Relaxed structures: SiTe

Sheets with different numbers of (0001) layers were taken from layered SiTe, stacked as in the bulk. Each sheet stands free in vacuum, and its atoms and in-plane lattice relaxed.

A sheet of SiTe (P-3m1), 1 layer, relaxed in r2SCAN+rVV10:
4
Lattice="3.857 0 0 -1.9285 3.3402 0 0 0 17.5974" pbc="T T F"
Te 1.928 1.113 6.562
Si 0 2.227 8.033
Si 0 0 9.564
Te 1.928 1.113 11.036

A sheet of SiTe (P-3m1), 1 layer, relaxed in rVV10:
4
Lattice="3.9326 0 0 -1.9663 3.4057 0 0 0 17.5974" pbc="T T F"
Te 1.966 1.135 6.502
Si 0 2.27 7.992
Si 0 0 9.606
Te 1.966 1.135 11.096

A sheet of SiTe (P-3m1), 2 layers, relaxed in r2SCAN+rVV10:
8
Lattice="3.8585 0 0 -1.9293 3.3416 0 0 0 25.5522" pbc="T T F"
Te 1.929 1.114 6.543
Si 0 2.228 8.017
Si 0 0 9.548
Te 1.929 1.114 11.023
Te 0 0 14.537
Si 0 2.228 16.011
Si 1.929 1.114 17.542
Te 0 0 19.015

A sheet of SiTe (P-3m1), 2 layers, relaxed in rVV10:
8
Lattice="3.9349 0 0 -1.9675 3.4078 0 0 0 25.5522" pbc="T T F"
Te 1.967 1.136 6.486
Si 0 2.272 7.98
Si 0 0 9.59
Te 1.967 1.136 11.085
Te 0 0 14.478
Si 0 2.272 15.971
Si 1.967 1.136 17.578
Te 0 0 19.07

A sheet of SiTe (P-3m1), 4 layers, relaxed in r2SCAN+rVV10:
16
Lattice="3.8579 0 0 -1.9289 3.341 0 0 0 41.5092" pbc="T T F"
Te 1.929 1.114 6.517
Si 0 2.227 7.992
Si 0 0 9.527
Te 1.929 1.114 11.003
Te 0 0 14.517
Si 0 2.227 15.994
Si 1.929 1.114 17.522
Te 0 0 18.999
Te 0 2.227 22.499
Si 0 0 23.978
Si 1.929 1.114 25.509
Te 0 2.227 26.988
Te 1.929 1.114 30.488
Si 0 2.227 31.963
Si 0 0 33.498
Te 1.929 1.114 34.973

A sheet of SiTe (P-3m1), 4 layers, relaxed in rVV10:
16
Lattice="3.9357 0 0 -1.9678 3.4084 0 0 0 41.5092" pbc="T T F"
Te 1.968 1.136 6.471
Si 0 2.272 7.966
Si 0 0 9.575
Te 1.968 1.136 11.07
Te 0 0 14.459
Si 0 2.272 15.954
Si 1.968 1.136 17.551
Te 0 0 19.046
Te 0 2.272 22.43
Si 0 0 23.929
Si 1.968 1.136 25.532
Te 0 2.272 27.031
Te 1.968 1.136 30.439
Si 0 2.272 31.934
Si 0 0 33.544
Te 1.968 1.136 35.037
